Relaxed structures: Ti2SeS

In Ti2SeS, every Ti atom was replaced by Fe, Co, Ni or Nb. Each began in the structure of Ti2SeS, and the atoms and the lattice relaxed within its symmetry.

Fe2SeS (P-6m2), held on the lattice of Ti2SeS, spin-polarized, relaxed in PBEsol (VASP):
{"group": "P-6m2", "cell": {"a": 3.278, "c": 6.603}, "sites": [["Fe", "2g", 0, 0, 0.2731], ["S", "1f", "2/3", "1/3", 0.5], ["Se", "1c", "1/3", "2/3", 0]]}
